Relaxed structures: Ba5P4

In Ba5P4, one Ba atom in 20 (14-fold site) was replaced by K, Cs or La. All runs used one cell of 36 atoms, in which the atoms and the lattice relaxed.

Ba5P4 (Cmce), relaxed in r2SCAN+D4:
{"group": "Cmce", "cell": {"a": 16.568, "b": 8.367, "c": 8.452}, "sites": [["Ba", "4b", 0, 0, 0.5], ["Ba", "16g", 0.1473, 0.168, 0.1633], ["P", "8d", 0.1971, 0, 0.5], ["P", "8f", 0, 0.0974, 0.9043]]}

K substituting for Ba (14-fold site) in Ba5P4 (Cmce), 1 in 20, relaxed in r2SCAN:
36
Lattice="8.3091 -4.182 -0.0102 0.0031 8.3908 8.4718 -0.0014 -8.3461 8.4276" pbc="T T T"
K 0 0 0
Ba 5.875 -2.771 2.778
Ba 2.408 1.402 2.799
P 8.295 -5.013 3.488
Ba -0.001 -4.173 4.214
P 3.277 -4.165 4.218
P 5.028 0.022 4.231
Ba 0.002 4.195 4.236
P 8.296 -3.357 5.043
Ba 5.833 -5.602 5.625
Ba 2.452 -1.41 5.621
Ba 5.862 -1.402 7.047
Ba 2.435 2.773 7.049
Ba 5.929 -9.821 7.061
Ba 2.391 -5.635 7.074
P 0.012 -3.333 7.636
P 8.298 0.773 7.607
P 3.399 -8.346 8.427
P 5.005 -4.16 8.438
Ba 0.001 0.022 8.45
P 3.306 0.023 8.451
P 4.912 4.208 8.462
P 0.013 -4.911 9.282
P 8.299 -0.804 9.253
Ba 5.876 -6.91 9.84
Ba 2.449 -2.736 9.842
Ba 5.92 1.498 9.815
Ba 2.381 5.684 9.828
Ba 5.859 -2.727 11.268
Ba 2.478 1.465 11.264
P 0.015 -0.78 11.846
P 3.283 -4.159 12.658
P 5.034 0.027 12.672
P 0.016 0.875 13.401
Ba 5.903 -5.539 14.09
Ba 2.436 -1.366 14.111

K substituting for Ba (14-fold site) in Ba5P4 (Cmce), 1 in 20, relaxed in PBEsol:
36
Lattice="8.1701 -4.112 -0.0119 0.0027 8.2535 8.3342 -0.0014 -8.2028 8.284" pbc="T T T"
K 0 0 0
Ba 5.78 -2.712 2.722
Ba 2.364 1.388 2.744
P 8.154 -4.936 3.424
Ba -0.001 -4.101 4.142
P 3.238 -4.091 4.147
P 4.928 0.025 4.162
Ba 0.001 4.127 4.167
P 8.155 -3.287 4.968
Ba 5.741 -5.517 5.542
Ba 2.404 -1.392 5.54
Ba 5.838 -9.663 6.927
Ba 2.348 -5.544 6.943
Ba 5.772 -1.386 6.916
Ba 2.382 2.717 6.919
P 0.012 -3.263 7.498
P 8.159 0.774 7.472
P 3.367 -8.203 8.283
P 4.902 -4.088 8.296
Ba 0.001 0.025 8.309
P 3.27 0.026 8.31
P 4.805 4.141 8.323
P 0.013 -4.835 9.134
P 8.159 -0.798 9.108
Ba 5.789 -6.778 9.687
Ba 2.4 -2.675 9.69
Ba 5.824 1.482 9.663
Ba 2.333 5.602 9.68
Ba 5.767 -2.669 11.067
Ba 2.431 1.455 11.065
P 0.016 -0.774 11.638
P 3.243 -4.086 12.445
P 4.934 0.03 12.46
P 0.017 0.875 13.183
Ba 5.807 -5.449 13.863
Ba 2.392 -1.349 13.885

K substituting for Ba (14-fold site) in Ba5P4 (Cmce), 1 in 20, relaxed in r2SCAN+D4:
36
Lattice="8.2787 -4.1672 -0.0108 0.0029 8.3619 8.4423 -0.0013 -8.3151 8.3959" pbc="T T T"
K 0 0 0
Ba 5.855 -2.756 2.762
Ba 2.398 1.401 2.784
P 8.264 -4.995 3.472
Ba -0.001 -4.158 4.198
P 3.27 -4.149 4.202
P 5.004 0.023 4.216
Ba 0.001 4.181 4.221
P 8.265 -3.343 5.028
Ba 5.812 -5.587 5.61
Ba 2.442 -1.409 5.606
Ba 5.91 -9.79 7.029
Ba 2.381 -5.618 7.043
Ba 5.842 -1.401 7.016
Ba 2.424 2.759 7.018
P 0.011 -3.318 7.605
P 8.268 0.775 7.578
P 3.391 -8.315 8.395
P 4.98 -4.144 8.407
Ba 0.001 0.023 8.419
P 3.3 0.024 8.42
P 4.889 4.194 8.433
P 0.012 -4.895 9.25
P 8.269 -0.803 9.222
Ba 5.856 -6.879 9.809
Ba 2.438 -2.72 9.812
Ba 5.9 1.498 9.785
Ba 2.371 5.669 9.798
Ba 5.839 -2.712 11.222
Ba 2.468 1.466 11.217
P 0.015 -0.777 11.8
P 3.276 -4.143 12.611
P 5.01 0.028 12.625
P 0.016 0.874 13.356
Ba 5.883 -5.522 14.044
Ba 2.426 -1.364 14.065

K substituting for Ba (14-fold site) in Ba5P4 (Cmce), 1 in 20, relaxed in HSE06:
36
Lattice="8.2948 -4.1735 -0.0087 0.0028 8.37 8.4422 -0.0009 -8.3311 8.4038" pbc="T T T"
K 0 0 0
Ba 5.869 -2.777 2.774
Ba 2.399 1.387 2.794
P 8.28 -5.006 3.48
Ba 0 -4.166 4.202
P 3.265 -4.157 4.207
P 5.025 0.02 4.219
Ba 0.001 4.185 4.221
P 8.281 -3.349 5.033
Ba 5.828 -5.584 5.606
Ba 2.44 -1.401 5.599
Ba 5.922 -9.793 7.048
Ba 5.854 -1.395 7.027
Ba 2.427 2.772 7.028
Ba 2.386 -5.615 7.059
P 0.013 -3.326 7.611
P 8.283 0.764 7.581
P 3.391 -8.331 8.403
P 5.004 -4.155 8.414
Ba 0.001 0.019 8.423
P 3.292 0.02 8.423
P 4.905 4.196 8.434
P 8.283 -0.809 9.226
P 0.014 -4.898 9.256
Ba 5.87 -6.907 9.809
Ba 2.443 -2.74 9.81
Ba 5.911 1.481 9.778
Ba 2.375 5.658 9.789
Ba 5.856 -2.734 11.238
Ba 2.468 1.45 11.231
P 0.015 -0.786 11.805
P 3.272 -4.155 12.619
P 5.032 0.022 12.63
P 0.017 0.871 13.357
Ba 5.898 -5.522 14.044
Ba 2.428 -1.357 14.063

Cs substituting for Ba (14-fold site) in Ba5P4 (Cmce), 1 in 20, relaxed in r2SCAN:
36
Lattice="8.3536 -4.1915 -0.0231 0.0009 8.4314 8.5146 -0.0023 -8.341 8.425" pbc="T T T"
Cs 0 0 0
Ba 5.867 -2.768 2.804
Ba 2.449 1.408 2.831
P 8.333 -5.025 3.552
Ba -0.001 -4.17 4.213
P 3.289 -4.155 4.226
P 5.053 0.039 4.245
Ba 0 4.216 4.257
P 8.334 -3.329 5.052
Ba 5.865 -5.62 5.635
Ba 2.453 -1.403 5.645
Ba 5.971 -9.811 7.063
Ba 2.44 -5.596 7.095
Ba 5.881 -1.397 7.05
Ba 2.413 2.781 7.061
P 0.029 -3.301 7.619
P 8.32 0.722 7.609
P 3.519 -8.338 8.42
P 5.032 -4.146 8.448
Ba -0.001 0.045 8.47
P 3.32 0.045 8.469
P 4.833 4.237 8.497
P 0.032 -4.823 9.308
P 8.323 -0.8 9.298
Ba 5.912 1.495 9.821
Ba 5.939 -6.883 9.856
Ba 2.471 -2.704 9.866
Ba 2.381 5.71 9.853
Ba 5.9 -2.698 11.271
Ba 2.487 1.519 11.282
P 0.019 -0.772 11.864
P 3.299 -4.14 12.672
P 5.063 0.054 12.691
P 0.019 0.924 13.364
Ba 5.903 -5.509 14.086
Ba 2.485 -1.333 14.113

Cs substituting for Ba (14-fold site) in Ba5P4 (Cmce), 1 in 20, relaxed in PBEsol:
36
Lattice="8.2102 -4.1205 -0.0299 0.0008 8.3027 8.3831 -0.003 -8.1865 8.268" pbc="T T T"
Cs 0 0 0
Ba 5.773 -2.7 2.736
Ba 2.399 1.402 2.771
P 8.187 -4.942 3.474
Ba -0.001 -4.093 4.134
P 3.246 -4.076 4.145
P 4.951 0.048 4.173
Ba 0 4.151 4.192
P 8.187 -3.254 4.967
Ba 5.768 -5.525 5.54
Ba 2.403 -1.379 5.558
Ba 5.878 -9.646 6.912
Ba 5.787 -1.368 6.918
Ba 2.362 2.736 6.932
Ba 2.389 -5.5 6.953
P 0.028 -3.221 7.476
P 8.178 0.74 7.473
P 3.477 -8.186 8.264
P 4.924 -4.065 8.296
Ba -0.001 0.058 8.326
P 3.284 0.061 8.325
P 4.731 4.182 8.357
P 0.029 -4.744 9.148
P 8.18 -0.783 9.145
Ba 5.846 -6.741 9.689
Ba 2.421 -2.636 9.703
Ba 5.819 1.496 9.668
Ba 2.33 5.641 9.71
Ba 5.805 -2.626 11.063
Ba 2.44 1.521 11.081
P 0.021 -0.751 11.654
P 3.257 -4.052 12.448
P 4.962 0.071 12.476
P 0.021 0.937 13.147
Ba 5.809 -5.406 13.85
Ba 2.435 -1.304 13.885

Cs substituting for Ba (14-fold site) in Ba5P4 (Cmce), 1 in 20, relaxed in r2SCAN+D4:
36
Lattice="8.321 -4.1755 -0.0273 0.0028 8.4118 8.4932 -0.004 -8.3037 8.3861" pbc="T T T"
Cs 0 0 0
Ba 5.847 -2.745 2.782
Ba 2.437 1.412 2.816
P 8.299 -5.001 3.531
Ba -0.002 -4.152 4.193
P 3.279 -4.136 4.204
P 5.03 0.046 4.232
Ba 0.001 4.206 4.247
P 8.3 -3.31 5.033
Ba 5.843 -5.598 5.614
Ba 2.442 -1.397 5.629
Ba 5.949 -9.772 7.023
Ba 5.861 -1.385 7.021
Ba 2.404 2.775 7.033
Ba 2.427 -5.574 7.059
P 0.028 -3.277 7.588
P 8.29 0.735 7.581
P 3.511 -8.301 8.382
P 5.004 -4.122 8.412
Ba -0.001 0.054 8.44
P 3.316 0.055 8.44
P 4.809 4.234 8.47
P 0.03 -4.802 9.271
P 8.292 -0.791 9.264
Ba 5.916 -6.843 9.819
Ba 2.459 -2.682 9.831
Ba 5.893 1.507 9.793
Ba 2.37 5.705 9.829
Ba 5.878 -2.67 11.223
Ba 2.477 1.531 11.238
P 0.02 -0.758 11.819
P 3.29 -4.113 12.62
P 5.041 0.069 12.648
P 0.021 0.933 13.321
Ba 5.883 -5.48 14.036
Ba 2.473 -1.322 14.07

Cs substituting for Ba (14-fold site) in Ba5P4 (Cmce), 1 in 20, relaxed in HSE06:
36
Lattice="8.3347 -4.182 -0.021 0.0034 8.4133 8.4853 -0.0048 -8.331 8.4038" pbc="T T T"
Cs 0 0 0
Ba 5.861 -2.769 2.801
Ba 2.433 1.4 2.826
P 8.314 -5.011 3.541
Ba -0.002 -4.165 4.202
P 3.276 -4.151 4.212
P 5.047 0.039 4.232
Ba 0.002 4.207 4.243
P 8.314 -3.317 5.045
Ba 5.859 -5.6 5.615
Ba 2.437 -1.396 5.624
Ba 5.961 -9.783 7.048
Ba 5.87 -1.386 7.034
Ba 2.405 2.785 7.044
Ba 2.429 -5.581 7.076
P 0.031 -3.298 7.597
P 8.3 0.722 7.587
P 3.502 -8.329 8.404
P 5.029 -4.143 8.425
Ba -0.001 0.041 8.445
P 3.304 0.043 8.443
P 4.831 4.229 8.464
P 0.033 -4.821 9.281
P 8.302 -0.802 9.271
Ba 5.928 -6.884 9.824
Ba 2.463 -2.713 9.834
Ba 5.905 1.482 9.792
Ba 2.372 5.683 9.82
Ba 5.897 -2.704 11.244
Ba 2.475 1.5 11.253
P 0.019 -0.782 11.823
P 3.286 -4.139 12.636
P 5.057 0.051 12.657
P 0.019 0.912 13.327
Ba 5.9 -5.5 14.042
Ba 2.472 -1.331 14.067

La substituting for Ba (14-fold site) in Ba5P4 (Cmce), 1 in 20, spin-polarized, relaxed in r2SCAN:
36
Lattice="8.2538 -4.1929 0.0207 -0.0029 8.3382 8.4204 -0.0011 -8.4299 8.5112" pbc="T T T"
La 0 0 0
Ba 2.392 1.42 2.835
Ba 5.876 -2.801 2.854
P 0.015 -0.832 3.312
P 3.256 -4.227 4.235
P 4.997 -0.036 4.208
Ba -0.001 4.169 4.21
Ba -0.001 -4.215 4.256
P 0.013 0.761 5.015
Ba 5.825 -5.596 5.619
Ba 2.444 -1.422 5.591
Ba 5.827 -9.851 7.1
Ba 2.385 -5.658 7.075
Ba 5.832 -1.434 7.104
Ba 2.466 2.774 7.093
P 0.017 5.098 7.645
P 8.229 -7.647 7.73
P 5.192 4.149 8.44
P 3.057 -8.433 8.512
P 5.001 -4.247 8.49
Ba -0.002 -0.046 8.466
P 3.249 -0.037 8.462
P 0.021 3.362 9.223
P 8.232 -9.382 9.307
Ba 2.418 -2.851 9.848
Ba 5.784 -7.059 9.86
Ba 5.865 1.373 9.878
Ba 2.423 5.567 9.853
Ba 2.424 1.312 11.333
Ba 5.806 -2.862 11.362
P 8.237 -5.046 11.937
P 3.252 -4.249 12.745
P 4.994 -0.058 12.717
P 8.235 -3.453 13.641
Ba 5.858 -5.705 14.117
Ba 2.373 -1.484 14.098

La substituting for Ba (14-fold site) in Ba5P4 (Cmce), 1 in 20, spin-polarized, relaxed in PBEsol:
36
Lattice="8.1157 -4.1238 0.0207 -0.0029 8.2001 8.2769 -0.0014 -8.2923 8.3682" pbc="T T T"
La 0 0 0
Ba 5.784 -2.747 2.799
Ba 2.351 1.408 2.777
P 0.019 -0.822 3.235
P 4.894 -0.039 4.136
Ba -0.001 4.1 4.138
P 3.22 -4.161 4.163
Ba -0.001 -4.146 4.184
P 0.017 0.759 4.933
Ba 5.742 -5.511 5.534
Ba 2.393 -1.411 5.508
Ba 2.345 -5.571 6.943
Ba 5.725 -9.692 6.972
Ba 5.742 -1.418 6.973
Ba 2.419 2.721 6.963
P 0.018 5.03 7.512
P 8.09 -7.515 7.591
P 4.902 -4.177 8.347
Ba -0.002 -0.046 8.323
P 3.21 -0.039 8.318
P 5.097 4.078 8.297
P 3.015 -8.294 8.369
P 0.021 3.299 9.075
P 8.094 -9.246 9.153
Ba 5.693 -6.937 9.703
Ba 2.369 -2.798 9.693
Ba 5.767 1.355 9.723
Ba 2.386 5.476 9.693
Ba 2.37 1.295 11.132
Ba 5.719 -2.805 11.157
P 8.095 -4.975 11.732
P 3.217 -4.177 12.53
P 4.892 -0.055 12.503
P 8.093 -3.394 13.431
Ba 5.761 -5.624 13.889
Ba 2.327 -1.469 13.867

La substituting for Ba (14-fold site) in Ba5P4 (Cmce), 1 in 20, spin-polarized, relaxed in r2SCAN+D4:
36
Lattice="8.2247 -4.1778 0.0204 -0.0026 8.3092 8.3902 -0.0013 -8.3996 8.4798" pbc="T T T"
La 0 0 0
Ba 5.856 -2.787 2.841
Ba 2.384 1.419 2.821
P 0.016 -0.83 3.298
Ba -0.001 -4.2 4.24
P 3.251 -4.212 4.219
P 4.974 -0.036 4.193
Ba -0.001 4.155 4.195
P 0.014 0.762 5
Ba 5.809 -5.581 5.604
Ba 2.433 -1.423 5.577
Ba 2.379 -5.639 7.044
Ba 5.803 -9.816 7.07
Ba 5.814 -1.432 7.073
Ba 2.456 2.761 7.063
P 0.017 5.081 7.617
P 8.2 -7.615 7.695
Ba -0.002 -0.045 8.435
P 3.243 -0.037 8.431
P 5.167 4.134 8.41
P 3.054 -8.403 8.48
P 4.977 -4.231 8.459
P 0.021 3.347 9.195
P 8.203 -9.349 9.273
Ba 5.764 -7.029 9.828
Ba 2.407 -2.837 9.817
Ba 5.842 1.371 9.847
Ba 2.418 5.548 9.82
Ba 5.788 -2.845 11.313
Ba 2.412 1.312 11.287
P 8.207 -5.03 11.89
P 3.247 -4.232 12.698
P 4.969 -0.056 12.671
P 8.205 -3.439 13.592
Ba 2.365 -1.481 14.049
Ba 5.836 -5.688 14.069

La substituting for Ba (14-fold site) in Ba5P4 (Cmce), 1 in 20, spin-polarized, relaxed in HSE06:
36
Lattice="8.2472 -4.181 0.0149 -0.0037 8.3246 8.4057 -0.0012 -8.3945 8.475" pbc="T T T"
La 0 0 0
Ba 5.872 -2.794 2.843
Ba 2.385 1.413 2.834
P 0.011 -0.826 3.298
Ba -0.001 -4.197 4.238
P 3.239 -4.208 4.218
P 5.005 -0.03 4.195
Ba -0.002 4.162 4.203
P 0.009 0.756 4.994
Ba 5.813 -5.565 5.586
Ba 2.445 -1.402 5.56
Ba 5.831 -9.81 7.072
Ba 2.376 -5.625 7.056
Ba 5.823 -1.409 7.09
Ba 2.469 2.786 7.083
P 0.017 5.083 7.621
P 8.221 -7.623 7.705
Ba -0.002 -0.035 8.44
P 3.233 -0.027 8.436
P 5.192 4.146 8.419
P 3.05 -8.397 8.477
P 5.009 -4.224 8.46
P 0.021 3.372 9.19
P 8.225 -9.334 9.275
Ba 5.773 -7.037 9.813
Ba 2.42 -2.842 9.806
Ba 5.866 1.374 9.84
Ba 2.411 5.559 9.824
Ba 5.797 -2.849 11.335
Ba 2.43 1.315 11.309
P 8.234 -5.007 11.902
P 3.237 -4.221 12.7
P 5.003 -0.043 12.678
P 8.231 -3.425 13.598
Ba 5.857 -5.664 14.061
Ba 2.371 -1.457 14.052
